Crystal record: RbCdBiF6 (P312)

RbCdBiF6 was modelled from RbHgBiF6 (P312) by replacing Hg by Cd.

Method
Our DFT code relaxed the cell in r2SCAN, with our DFT code's soft PAW datasets, plane waves to 500 eV, Gaussian smearing of 0.02 eV. That geometry also served for the hybrid HSE06 (our DFT code). A copy was also relaxed with PBEsol (our DFT code) and the machine-learned potential PET-MAD-S 1.6.

Computing times, on virtual CPUs of a shared Intel Xeon server
Method | k-points | One run
r2SCAN (our DFT code) | 5×5×4 | 1.7 min on 1 CPU
PBEsol (our DFT code) | 5×5×4 | 77 s on 1 CPU
mBEEF (VASP) | 5×5×4 | not given
r2SCAN+D3(BJ) (our DFT code) | 5×5×4 | 69 s on 1 CPU
HSE06 (our DFT code) | 3×3×2 | 2 min on 1 CPU
r2SCAN0 (our DFT code) | 3×3×2 | 2.9 min on 1 CPU
HSE06+BSE (VASP) | 4×4×4 | not given
PET-MAD-S 1.6 | n/a | under 1 s on 1 CPU
One run is the wall time to compute the 9-atom cell from scratch, at fixed geometry with those k-points, plus any analysis of its bands, orbitals and charges, which differs between methods. The time of a method with +BSE in its name includes its semilocal bands and screening, but not the run whose gap it borrows.

Spin-orbit coupling is left out of the properties listed below, though the crystal holds Bi.

Structure
The crystal is trigonal (P312). Its primitive cell in fractional coordinates:
a, b, c = 6.134, 6.134, 5.7 Å; α, β, γ = 90°, 90°, 120°
F 0.9967 0.374 0.7058
F 0.626 0.6227 0.7058
F 0.3773 0.0033 0.7058
F 0.626 0.0033 0.2942
F 0.3773 0.374 0.2942
F 0.9967 0.6227 0.2942
Rb 0 0 0
Cd 0.6667 0.3333 0.5
Bi 0.3333 0.6667 0.5

Rb has 6 F at 2.85 Å; Cd has 6 F at 2.24 Å; Bi has 6 F at 2.27 Å.

Properties
Property | r2SCAN | HSE06 | PBEsol | PET-MAD-S 1.6
Band gap (eV) | 5.05 | 5.97 | 4.57 | n/a
Formation energy (eV/atom) | −2.599 | n/a | −2.403 | −2.624
Volume per atom (Å³) | 20.64 | n/a | 20.69 | 20.92
Bulk modulus (GPa) | n/a | n/a | 23 | 25
Harmonic-mean electron mass (m_e) | 1.142 | n/a | 1.146 | n/a
Mean electronic permittivity | 2.20 | n/a | 2.31 | n/a
Shear modulus (GPa) | n/a | n/a | 9 | 8
Debye temperature from elasticity (K) | n/a | n/a | 166 | 159

In r2SCAN the gap is indirect; the valence edge is mainly F p and Bi s. Excitons were added by the Bethe-Salpeter equation (HSE06+BSE, in VASP), on PBEsol bands moved rigidly to the gap of HSE06. In tests, such excitons' binding energies lay up to 35% above those of published calculations. The ions are held still. In a polar crystal their screening weakens the real binding, at times severalfold if it is well under 1 eV. The equation's k-mesh and limited bands can put its refractive index 5% off, or 10% near the absorption edge. HSE06's gap is often 1 to 3 eV too narrow in a wide-gap crystal, and about 1 eV in a thin film, which puts the excitons too low by as much, and an index up to 15% too high. In HSE06+BSE, the lowest direct exciton's binding energy is 1.97 eV, the lowest bright exciton's energy is 4.15 eV and the mean refractive index at 589 nm is 1.68. The binding energy counts from the smallest direct gap, and that exciton is bright.

Stability
At 0 K, r2SCAN finds it unstable, with imaginary vibration at the zone centre (down to 51i cm⁻¹).